Relaxed structures: Rh2Pt

Films of Rh2Pt were cut with (001), (100), (110) or (101) faces. Each has the bulk's composition, and bare surfaces. Indices refer to the conventional cell of the ordered crystal (I4/mmm). On the cubic axes of the simpler crystal in which Rh and Pt aren't told apart, (001) is of the type {100}, (100) is of the type {110}, (110) is of the type {100} and (101) is of the type {331}. The in-plane lattice was held at the bulk's, and all atoms relaxed.

The (001) surface of Rh2Pt (I4/mmm), 11.5 Å film, relaxed in r2SCAN:
6
Lattice="2.7149 0 0 0 2.7149 0 0 0 22.6969" pbc="T T F"
Rh 0 0 6.566
Pt 1.357 1.357 8.455
Rh 0 0 10.422
Rh 1.357 1.357 12.275
Pt 0 0 14.242
Rh 1.357 1.357 16.131

The (001) surface of Rh2Pt (I4/mmm), 11.5 Å film, relaxed in PBEsol:
6
Lattice="2.7004 0 0 0 2.7004 0 0 0 22.6969" pbc="T T F"
Rh 0 0 6.591
Pt 1.35 1.35 8.47
Rh 0 0 10.426
Rh 1.35 1.35 12.271
Pt 0 0 14.227
Rh 1.35 1.35 16.106

The (001) surface of Rh2Pt (I4/mmm), 11.5 Å film, relaxed in r2SCAN+SOC:
6
Lattice="2.7165 0 0 0 2.7165 0 0 0 22.6969" pbc="T T F"
Rh 0 0 6.571
Pt 1.358 1.358 8.453
Rh 0 0 10.417
Rh 1.358 1.358 12.28
Pt 0 0 14.243
Rh 1.358 1.358 16.126

The (100) surface of Rh2Pt (I4/mmm), 9.5 Å film, relaxed in r2SCAN:
21
Lattice="11.593 0 0 0 2.7149 0 0 0 21.1011" pbc="T T F"
Rh 2.001 1.357 6.596
Pt 5.796 1.357 6.612
Rh 9.592 1.357 6.596
Pt 0 0 7.69
Rh 3.816 0 7.819
Rh 7.777 0 7.819
Rh 1.948 1.357 9.201
Pt 5.796 1.357 9.247
Rh 9.645 1.357 9.201
Pt 0 0 10.551
Rh 3.776 0 10.551
Rh 7.817 0 10.551
Rh 1.948 1.357 11.9
Pt 5.796 1.357 11.854
Rh 9.645 1.357 11.9
Rh 3.816 0 13.282
Rh 7.777 0 13.282
Pt 0 0 13.411
Rh 2.001 1.357 14.505
Pt 5.796 1.357 14.489
Rh 9.592 1.357 14.505

The (100) surface of Rh2Pt (I4/mmm), 9.5 Å film, relaxed in PBEsol:
21
Lattice="11.5234 0 0 0 2.7004 0 0 0 21.1011" pbc="T T F"
Rh 1.983 1.35 6.618
Pt 5.762 1.35 6.624
Rh 9.54 1.35 6.618
Pt 0 0 7.725
Rh 3.798 0 7.836
Rh 7.726 0 7.836
Rh 1.939 1.35 9.212
Rh 9.585 1.35 9.212
Pt 5.762 1.35 9.25
Pt 0 0 10.551
Rh 3.763 0 10.551
Rh 7.76 0 10.551
Rh 1.939 1.35 11.889
Pt 5.762 1.35 11.851
Rh 9.585 1.35 11.889
Rh 3.798 0 13.265
Rh 7.726 0 13.265
Pt 0 0 13.376
Rh 1.983 1.35 14.483
Pt 5.762 1.35 14.478
Rh 9.54 1.35 14.483

The (100) surface of Rh2Pt (I4/mmm), 9.5 Å film, relaxed in r2SCAN+SOC:
21
Lattice="11.5835 0 0 0 2.7165 0 0 0 21.1011" pbc="T T F"
Rh 1.993 1.358 6.594
Pt 5.792 1.358 6.599
Rh 9.59 1.358 6.594
Pt 0 0 7.701
Rh 3.82 0 7.813
Rh 7.764 0 7.813
Rh 1.948 1.358 9.201
Pt 5.792 1.358 9.242
Rh 9.636 1.358 9.201
Pt 0 0 10.551
Rh 3.781 0 10.551
Rh 7.803 0 10.551
Rh 1.948 1.358 11.9
Pt 5.792 1.358 11.86
Rh 9.636 1.358 11.9
Rh 3.82 0 13.288
Rh 7.764 0 13.288
Pt 0 0 13.4
Rh 1.993 1.358 14.507
Pt 5.792 1.358 14.502
Rh 9.59 1.358 14.507

The (110) surface of Rh2Pt (I4/mmm), 9.5 Å film, relaxed in r2SCAN:
15
Lattice="3.8395 0 0 -1.9197 5.7965 0 0 0 20.6378" pbc="T T F"
Pt 1.92 0 6.524
Rh 0 1.943 6.56
Rh 1.92 3.854 6.56
Pt 0 0 8.427
Rh 1.92 1.984 8.367
Rh 0 3.812 8.367
Pt 1.92 0 10.319
Rh 0 1.996 10.319
Rh 1.92 3.801 10.319
Pt 0 0 12.211
Rh 1.92 1.984 12.27
Rh 0 3.812 12.27
Pt 1.92 0 14.114
Rh 0 1.943 14.078
Rh 1.92 3.854 14.078

The (110) surface of Rh2Pt (I4/mmm), 9.5 Å film, relaxed in PBEsol:
15
Lattice="3.8189 0 0 -1.9094 5.7617 0 0 0 20.6378" pbc="T T F"
Pt 1.909 0 6.542
Rh 0 1.931 6.578
Rh 1.909 3.83 6.578
Pt 0 0 8.43
Rh 1.909 1.968 8.382
Rh 0 3.794 8.382
Pt 1.909 0 10.319
Rh 0 1.979 10.319
Rh 1.909 3.782 10.319
Pt 0 0 12.207
Rh 1.909 1.968 12.256
Rh 0 3.794 12.256
Pt 1.909 0 14.096
Rh 0 1.931 14.06
Rh 1.909 3.83 14.06

The (110) surface of Rh2Pt (I4/mmm), 9.5 Å film, relaxed in r2SCAN+SOC:
15
Lattice="3.8417 0 0 -1.9209 5.7917 0 0 0 20.6378" pbc="T T F"
Pt 1.921 0 6.521
Rh 0 1.939 6.557
Rh 1.921 3.853 6.557
Pt 0 0 8.419
Rh 1.921 1.978 8.368
Rh 0 3.814 8.368
Pt 1.921 0 10.319
Rh 0 1.988 10.319
Rh 1.921 3.803 10.319
Pt 0 0 12.219
Rh 1.921 1.978 12.269
Rh 0 3.814 12.269
Pt 1.921 0 14.117
Rh 0 1.939 14.081
Rh 1.921 3.853 14.081

The (101) surface of Rh2Pt (I4/mmm), 10.5 Å film, relaxed in r2SCAN:
12
Lattice="2.7149 0 0 -1.3575 5.9533 0 0 0 22.6187" pbc="T T F"
Rh 1.357 1.533 6.635
Pt 1.357 5.321 7.363
Rh 0 3.158 8.137
Rh 1.357 1.022 9.148
Pt 1.357 4.679 10.009
Rh 0 2.464 10.88
Rh 1.357 0.39 11.739
Pt 1.357 4.129 12.61
Rh 0 1.832 13.471
Rh 0 5.65 14.482
Pt 1.357 3.486 15.256
Rh 0 1.322 15.984

The (101) surface of Rh2Pt (I4/mmm), 10.5 Å film, relaxed in PBEsol:
12
Lattice="2.7004 0 0 -1.3502 5.9178 0 0 0 22.6187" pbc="T T F"
Rh 1.35 1.52 6.653
Pt 1.35 5.289 7.38
Rh 0 3.13 8.163
Rh 1.35 1.006 9.162
Pt 1.35 4.653 10.011
Rh 0 2.455 10.879
Rh 1.35 0.383 11.74
Pt 1.35 4.102 12.608
Rh 0 1.832 13.457
Rh 0 5.625 14.456
Pt 1.35 3.466 15.239
Rh 0 1.318 15.966

The (101) surface of Rh2Pt (I4/mmm), 10.5 Å film, relaxed in r2SCAN+SOC:
12
Lattice="2.7165 0 0 -1.3583 5.9489 0 0 0 22.6187" pbc="T T F"
Rh 1.358 1.534 6.628
Pt 1.358 5.322 7.352
Rh 0 3.161 8.135
Rh 1.358 1.017 9.146
Pt 1.358 4.68 10.003
Rh 0 2.468 10.878
Rh 1.358 0.384 11.741
Pt 1.358 4.122 12.616
Rh 0 1.836 13.473
Rh 0 5.64 14.483
Pt 1.358 3.479 15.267
Rh 0 1.318 15.991
